Computed properties of Ti2NbVC3N (Pmmm)

Ti2NbVC3N was derived from Ti2NbVN4 (Pmmm; itself made from TiN by substitution) by replacing 75% of the N by C in an ordered pattern.

Method
Structure relaxed by r2SCAN in the program VASP. Relaxed separately: PBEsol (VASP) and the machine-learned potential MACE-MPA-0.

Computing times, on virtual CPUs of a shared server
Method | k-points | One run
r2SCAN (VASP) | 14×10×7 | not given
r2SCAN (GPAW) | 14×10×7 | 10 min on 8 CPUs
PBEsol (VASP) | 14×10×7 | not given
SCAN (VASP) | 14×10×7 | not given
MACE-MPA-0 | n/a | under 1 s on 1 CPU
One run is the wall time to compute the 8-atom cell from scratch, at fixed geometry with those k-points, plus any analysis of its bands, orbitals and charges, which differs between methods.

The density of states is a broadened average over interpolated bands, and can be 20% or more from the value at the Fermi level itself. The formation energy's elemental references include diamond-cubic C.

Structure
The crystal is orthorhombic, Pmmm (No. 47), with a = 3.038 Å, b = 4.343 Å, c = 6.073 Å. Its sites are C 2r (0, 1/2, 0.238), 1d (1/2, 0, 1/2); N 1b (1/2, 0, 0); Ti 2q (0, 0, 0.245); V 1f (1/2, 1/2, 0); Nb 1h (1/2, 1/2, 1/2).

Properties
Property | r2SCAN | PBEsol | MACE-MPA-0
Formation energy (eV/atom) | −1.050 | −0.980 | −0.899
Volume per atom (Å³) | 10.02 | 9.78 | 10.05
Bulk modulus (GPa) | n/a | n/a | 303
Density of states within 0.4 eV of E_F (states/eV per atom) | 0.42 | 0.42 | n/a

It has no band gap in r2SCAN, and the states at the Fermi level are mainly V d and Ti d. The tight-binding model GFN1-xTB disagrees on the volume per atom, giving 8.97 Å³.

Stability
At 0 K, MACE-MPA-0 finds no imaginary vibration in a supercell of 32 atoms. Its r2SCAN energy of mixing from Ti2NbVN4 and Ti2NbVC4 in the Pmmm structure is −25 meV/atom.